Relaxed structures: AgAlO2

In AgAlO2, every Ag atom was replaced by Li, K, Cu or Au. Each began in the structure of AgAlO2, and the atoms and the lattice relaxed within its symmetry.

AgAlO2 (Pna21), relaxed in AM05 (SIESTA):
{"group": "Pna2_1", "cell": {"a": 5.331, "b": 6.977, "c": 5.459}, "sites": [["Ag", "4a", 0.0624, 0.1464, 0.0093], ["Al", "4a", 0.0741, 0.6246, 0.0012], ["O", "4a", 0.0312, 0.5663, 0.3143], ["O", "4a", 0.1026, 0.1641, 0.44]]}

LiAlO2 (Pna21), relaxed in HSE06 (our DFT code):
{"group": "Pna2_1", "cell": {"a": 5.261, "b": 6.263, "c": 4.889}, "sites": [["Al", "4a", 0.0788, 0.6262, 0.0027], ["Li", "4a", 0.0828, 0.1242, 0.9954], ["O", "4a", 0.061, 0.6045, 0.3624], ["O", "4a", 0.1001, 0.1475, 0.4043]]}

LiAlO2 (Pna21), relaxed in optPBE-vdW (VASP):
{"group": "Pna2_1", "cell": {"a": 5.312, "b": 6.318, "c": 4.945}, "sites": [["Al", "4a", 0.0791, 0.6261, 0.0028], ["Li", "4a", 0.0825, 0.1242, 0.9959], ["O", "4a", 0.0615, 0.605, 0.3626], ["O", "4a", 0.0993, 0.1468, 0.4036]]}

LiAlO2 (Pna21), relaxed in AM05 (SIESTA):
{"group": "Pna2_1", "cell": {"a": 5.312, "b": 6.357, "c": 4.915}, "sites": [["Al", "4a", 0.0786, 0.6263, 0.0022], ["Li", "4a", 0.0826, 0.1237, 0.9936], ["O", "4a", 0.0606, 0.6055, 0.3648], ["O", "4a", 0.099, 0.1469, 0.4041]]}

KAlO2 (Pna21), relaxed in HSE06 (our DFT code):
{"group": "Pna2_1", "cell": {"a": 5.531, "b": 7.683, "c": 5.514}, "sites": [["Al", "4a", 0.04, 0.6254, 0.006], ["K", "4a", 0.0411, 0.1229, 0.9919], ["O", "4a", 0.0101, 0.5481, 0.3049], ["O", "4a", 0.163, 0.2014, 0.462]]}

KAlO2 (Pna21), relaxed in PBEsol (our DFT code):
{"group": "Pna2_1", "cell": {"a": 5.515, "b": 7.68, "c": 5.489}, "sites": [["Al", "4a", 0.0412, 0.6253, 0.006], ["K", "4a", 0.0397, 0.1227, 0.9907], ["O", "4a", 0.0116, 0.5524, 0.3098], ["O", "4a", 0.1587, 0.1987, 0.4582]]}

KAlO2 (Pna21), relaxed in optPBE-vdW (VASP):
{"group": "Pna2_1", "cell": {"a": 5.553, "b": 7.801, "c": 5.518}, "sites": [["Al", "4a", 0.0367, 0.625, 0.0057], ["K", "4a", 0.027, 0.1228, 0.9926], ["O", "4a", 0.012, 0.5525, 0.3105], ["O", "4a", 0.1665, 0.2031, 0.4561]]}

KAlO2 (Pna21), relaxed in AM05 (SIESTA):
{"group": "Pna2_1", "cell": {"a": 5.589, "b": 7.664, "c": 5.571}, "sites": [["Al", "4a", 0.045, 0.6259, 0.0059], ["K", "4a", 0.0576, 0.1228, 0.9916], ["O", "4a", 0.0081, 0.5483, 0.3038], ["O", "4a", 0.1543, 0.196, 0.4636]]}

CuAlO2 (Pna21), relaxed in optPBE-vdW (VASP):
{"group": "Pna2_1", "cell": {"a": 5.309, "b": 6.48, "c": 5.349}, "sites": [["Al", "4a", 0.0829, 0.6228, 0.9937], ["Cu", "4a", 0.0486, 0.1664, 0.0345], ["O", "4a", 0.0416, 0.5887, 0.321], ["O", "4a", 0.0909, 0.148, 0.4156]]}

CuAlO2 (Pna21), relaxed in AM05 (SIESTA):
{"group": "Pna2_1", "cell": {"a": 5.173, "b": 6.372, "c": 5.283}, "sites": [["Al", "4a", 0.09, 0.6206, 0.9933], ["Cu", "4a", 0.0676, 0.1614, 0.0315], ["O", "4a", 0.0536, 0.5911, 0.3263], ["O", "4a", 0.0771, 0.1418, 0.4136]]}

AuAlO2 (Pna21), relaxed in optPBE-vdW (VASP):
{"group": "Pna2_1", "cell": {"a": 6.067, "b": 6.518, "c": 5.759}, "sites": [["Al", "4a", 0.0386, 0.6285, 0.0253], ["Au", "4a", 0.0609, 0.8835, 0.4393], ["O", "4a", 0.0239, 0.576, 0.3312], ["O", "4a", 0.1748, 0.1878, 0.4691]]}

AuAlO2 (Pna21), relaxed in AM05 (SIESTA) (doubtful: it relaxed to a cell whose proportions differ from the given one's by over 8%):
{"group": "Pna2_1", "cell": {"a": 5.936, "b": 6.599, "c": 5.46}, "sites": [["Al", "4a", 0.0389, 0.6276, 0.0293], ["Au", "4a", 0.0506, 0.9021, 0.4373], ["O", "4a", 0.027, 0.5913, 0.3526], ["O", "4a", 0.1794, 0.1996, 0.4455]]}

KAlO2 (Pna21), held on the lattice of AgAlO2, relaxed in HSE06 (our DFT code):
{"group": "Pna2_1", "cell": {"a": 5.451, "b": 6.975, "c": 5.405}, "sites": [["Al", "4a", 0.0772, 0.6334, 0.0037], ["K", "4a", 0.1082, 0.1486, 0.0037], ["O", "4a", 0, 0.5001, 0.2538], ["O", "4a", 0.1068, 0.1652, 0.5036]]}

KAlO2 (Pna21), held on the lattice of AgAlO2, relaxed in PBEsol (our DFT code):
{"group": "Pna2_1", "cell": {"a": 5.35, "b": 6.896, "c": 5.447}, "sites": [["Al", "4a", 0.0837, 0.6333, 0.0037], ["K", "4a", 0.1153, 0.1551, 0.0037], ["O", "4a", 0, 0.5001, 0.2538], ["O", "4a", 0.093, 0.1572, 0.5036]]}

KAlO2 (Pna21), held on the lattice of AgAlO2, relaxed in r2SCAN (our DFT code):
{"group": "Pna2_1", "cell": {"a": 5.395, "b": 6.969, "c": 5.417}, "sites": [["Al", "4a", 0.0797, 0.633, 0.0037], ["K", "4a", 0.108, 0.1518, 0.0036], ["O", "4a", 0, 0.5002, 0.2539], ["O", "4a", 0.101, 0.1629, 0.5036]]}

KAlO2 (Pna21), held on the lattice of AgAlO2, relaxed in optPBE-vdW (VASP):
{"group": "Pna2_1", "cell": {"a": 5.469, "b": 7.047, "c": 5.488}, "sites": [["Al", "4a", 0.0781, 0.6327, 0.0037], ["K", "4a", 0.1062, 0.1501, 0.0037], ["O", "4a", 0, 0.5002, 0.2539], ["O", "4a", 0.1037, 0.164, 0.5035]]}

KAlO2 (Pna21), held on the lattice of AgAlO2, relaxed in AM05 (SIESTA):
{"group": "Pna2_1", "cell": {"a": 5.331, "b": 6.977, "c": 5.46}, "sites": [["Al", "4a", 0.0842, 0.6334, 0.0037], ["K", "4a", 0.1141, 0.1546, 0.0037], ["O", "4a", 0, 0.5006, 0.2542], ["O", "4a", 0.0901, 0.1569, 0.5032]]}
